Relaxed structures: Rb2SnSb2

One point defect at a time was put into Rb2SnSb2: Rb vacancy; Sn vacancy. The perfect cell has 30 atoms. Its lattice was held, and the atoms relaxed.

Rb2SnSb2 (Ibam), relaxed in r2SCAN:
{"group": "Ibam", "cell": {"a": 7.812, "b": 14.981, "c": 7.497}, "sites": [["Rb", "8j", 0.1705, 0.3597, 0], ["Sb", "8j", 0.1809, 0.1077, 0], ["Sn", "4a", 0, 0, 0.25]]}

A neutral Rb vacancy in Rb2SnSb2 (Ibam), 30-atom cell, spin-polarized, relaxed in r2SCAN:
29
Lattice="3.9063 7.4906 -3.7484 -3.9063 7.4906 3.7484 7.8121 0 14.9931" pbc="T T T"
Sn 3.849 7.477 -1.872
Sb 2.474 5.8 -0.057
Rb 1.373 9.608 0.037
Sn 3.863 7.322 1.879
Rb 2.677 12.824 3.504
Sb -2.542 5.916 3.735
Sb 2.477 9.013 3.705
Sb 1.386 1.508 3.798
Sb 5.429 5.902 3.764
Rb -1.335 9.558 3.82
Sn 3.866 7.419 5.596
Rb 2.543 2.128 7.427
Sb 5.303 9.099 7.43
Rb 6.477 5.405 7.493
Rb 1.318 9.633 7.484
Rb 5.282 12.888 7.477
Sb 2.493 5.9 7.552
Sn 3.927 7.533 9.369
Rb 5.226 2.151 11.216
Rb 6.47 9.646 11.248
Sb 6.378 13.418 11.242
Rb 9.111 5.389 11.26
Sb 5.351 5.927 11.251
Sb 2.509 9.128 11.259
Sb 10.254 9.133 11.27
Sn 3.934 7.515 13.134
Sb 5.337 9.115 15.025
Rb 6.566 5.42 15.222
Sn 3.856 7.542 16.882

A neutral Rb vacancy in Rb2SnSb2 (Ibam), 30-atom cell, spin-polarized, relaxed in PBEsol (doubtful: it relaxed to a cell whose proportions differ from the given one's by over 8%):
29
Lattice="3.8489 7.3934 -3.717 -3.8489 7.3934 3.717 7.6966 0 14.8668" pbc="T T T"
Sn 3.803 7.414 -1.857
Sb 2.43 5.721 -0.073
Rb 1.354 9.498 0.043
Sn 3.805 7.246 1.86
Rb 2.622 12.701 3.493
Sb -2.488 5.831 3.707
Sb 5.348 5.785 3.726
Sb 2.445 8.946 3.682
Sb 1.351 1.564 3.774
Rb -1.303 9.437 3.793
Sn 3.792 7.302 5.542
Rb 2.502 2.067 7.368
Rb 6.379 5.325 7.415
Sb 5.232 8.977 7.36
Rb 1.29 9.477 7.426
Rb 5.199 12.709 7.408
Sb 2.446 5.77 7.496
Sn 3.872 7.411 9.289
Rb 5.146 2.099 11.113
Rb 6.375 9.499 11.147
Rb 8.988 5.339 11.175
Sb 5.283 5.803 11.158
Sb 2.464 9.016 11.159
Sb 10.097 9.063 11.164
Sb 6.283 13.21 11.153
Sn 3.881 7.404 13.022
Sb 5.265 9.029 14.889
Rb 6.478 5.372 15.113
Sn 3.802 7.452 16.741

A neutral Sn vacancy in Rb2SnSb2 (Ibam), 30-atom cell, relaxed in r2SCAN:
{"group": "C2", "cell": {"a": 10.828, "b": 14.981, "c": 16.906, "beta": 106.3}, "sites": [["Rb", "4c", 0.0137, 0.3847, 0.1362], ["Rb", "4c", 0.0252, 0.6073, 0.6445], ["Rb", "4c", 0.1266, 0.1069, "17/24"], ["Rb", "4c", 0.1497, 0.901, 0.2042], ["Rb", "4c", 0.177, 0.116, 0.9705], ["Rb", "4c", 0.1973, 0.8887, 0.4779], ["Sb", "4c", 0.0272, 0.3526, 0.6453], ["Sb", "4c", 0.0284, 0.6207, 0.0881], ["Sb", "4c", 0.1084, 0.8521, 0.7011], ["Sb", "4c", 0.1253, 0.8775, 0.9876], ["Sb", "4c", 0.1496, 0.1518, 0.1779], ["Sb", "4c", 0.2049, 0.1408, 0.4702], ["Sn", "2b", 0, 0.2448, 0.5], ["Sn", "4c", 0.1352, 0.7515, 0.8575], ["Sn", "4c", 0.1824, 0.251, 0.3258]]}

A neutral Sn vacancy in Rb2SnSb2 (Ibam), 30-atom cell, relaxed in PBEsol:
{"group": "C2", "cell": {"a": 10.701, "b": 14.787, "c": 16.741, "beta": 106.63}, "sites": [["Rb", "4c", 0.0083, 0.3845, 0.1361], ["Rb", "4c", 0.0261, 0.6081, 0.6435], ["Rb", "4c", 0.128, 0.1081, 0.709], ["Rb", "4c", 0.1472, 0.9009, 0.205], ["Rb", "4c", 0.1773, 0.1149, 0.9713], ["Rb", "4c", 0.1967, 0.888, 0.4783], ["Sb", "4c", 0.0283, 0.3543, 0.6456], ["Sb", "4c", 0.0309, 0.6212, 0.0883], ["Sb", "4c", 0.1087, 0.8539, 0.7011], ["Sb", "4c", 0.1267, 0.8767, 0.9898], ["Sb", "4c", 0.1479, 0.1502, 0.1771], ["Sb", "4c", 0.2049, 0.139, 0.4698], ["Sn", "2b", 0, 0.2447, 0.5], ["Sn", "4c", 0.1363, 0.7516, 0.8574], ["Sn", "4c", 0.1815, 0.2512, 0.3254]]}
